Relaxed structures: LaY3Po4

In LaY3Po4, one Po atom in 16 (next to 2 La and 4 Y) was replaced by Se, Sb or Bi. All runs used one cell of 32 atoms, in which the atoms and the lattice relaxed.

Se substituting for Po (next to 2 La and 4 Y) in LaY3Po4 (Pm-3m), 1 in 16, relaxed in r2SCAN:
{"group": "I4/mmm", "cell": {"a": 12.821, "c": 12.767}, "sites": [["La", "4d", 0, 0.5, 0.25], ["La", "4e", 0, 0, 0.2309], ["Po", "2b", 0, 0, 0.5], ["Po", "4c", 0, 0.5, 0], ["Po", "8h", 0.2494, 0.2494, 0], ["Po", "16n", 0, 0.2499, 0.2494], ["Se", "2a", 0, 0, 0], ["Y", "8f", 0.25, 0.25, 0.25], ["Y", "8i", 0, 0.2178, 0], ["Y", "8j", 0, 0.2491, 0.5]]}

Se substituting for Po (next to 2 La and 4 Y) in LaY3Po4 (Pm-3m), 1 in 16, relaxed in PBEsol:
{"group": "I4/mmm", "cell": {"a": 12.634, "c": 12.594}, "sites": [["La", "4d", 0, 0.5, 0.25], ["La", "4e", 0, 0, 0.2322], ["Po", "2b", 0, 0, 0.5], ["Po", "4c", 0, 0.5, 0], ["Po", "8h", 0.2492, 0.2492, 0], ["Po", "16n", 0, 0.2499, 0.2493], ["Se", "2a", 0, 0, 0], ["Y", "8f", 0.25, 0.25, 0.25], ["Y", "8i", 0, 0.2206, 0], ["Y", "8j", 0, 0.249, 0.5]]}

Sb substituting for Po (next to 2 La and 4 Y) in LaY3Po4 (Pm-3m), 1 in 16, relaxed in r2SCAN:
{"group": "I4/mmm", "cell": {"a": 12.845, "c": 12.834}, "sites": [["La", "4d", 0, 0.5, 0.25], ["La", "4e", 0, 0, 0.2432], ["Po", "2b", 0, 0, 0.5], ["Po", "4c", 0, 0.5, 0], ["Po", "8h", 0.2498, 0.2498, 0.5], ["Po", "16n", 0, 0.2501, 0.2501], ["Sb", "2a", 0, 0, 0], ["Y", "8f", 0.25, 0.25, 0.25], ["Y", "8i", 0, 0.2343, 0], ["Y", "8j", 0, 0.2487, 0.5]]}

Sb substituting for Po (next to 2 La and 4 Y) in LaY3Po4 (Pm-3m), 1 in 16, relaxed in PBEsol:
{"group": "I4/mmm", "cell": {"a": 12.661, "c": 12.654}, "sites": [["La", "4d", 0, 0.5, 0.25], ["La", "4e", 0, 0, 0.2445], ["Po", "2b", 0, 0, 0.5], ["Po", "4c", 0, 0.5, 0], ["Po", "8h", 0.25, 0.25, 0.5], ["Po", "16n", 0, 0.2502, 0.2499], ["Sb", "2a", 0, 0, 0], ["Y", "8f", 0.25, 0.25, 0.25], ["Y", "8i", 0, 0.2377, 0], ["Y", "8j", 0, 0.2492, 0.5]]}

Bi substituting for Po (next to 2 La and 4 Y) in LaY3Po4 (Pm-3m), 1 in 16, relaxed in r2SCAN:
{"group": "I4/mmm", "cell": {"a": 12.85, "c": 12.853}, "sites": [["Bi", "2a", 0, 0, 0], ["La", "4d", 0, 0.5, 0.25], ["La", "4e", 0, 0, 0.2477], ["Po", "2b", 0, 0, 0.5], ["Po", "4c", 0, 0.5, 0], ["Po", "8h", 0.2498, 0.2498, 0.5], ["Po", "16n", 0, 0.2499, 0.2501], ["Y", "8f", 0.25, 0.25, 0.25], ["Y", "8i", 0, 0.242, 0], ["Y", "8j", 0, 0.2488, 0.5]]}

Bi substituting for Po (next to 2 La and 4 Y) in LaY3Po4 (Pm-3m), 1 in 16, relaxed in PBEsol:
{"group": "I4/mmm", "cell": {"a": 12.672, "c": 12.677}, "sites": [["Bi", "2a", 0, 0, 0], ["La", "4d", 0, 0.5, 0.25], ["La", "4e", 0, 0, 0.2484], ["Po", "2b", 0, 0, 0.5], ["Po", "4c", 0, 0.5, 0], ["Po", "8h", 0.2498, 0.2498, 0.5], ["Po", "16n", 0, 0.2498, 0.25], ["Y", "8f", 0.25, 0.25, 0.25], ["Y", "8i", 0, 0.2444, 0], ["Y", "8j", 0, 0.2497, 0.5]]}
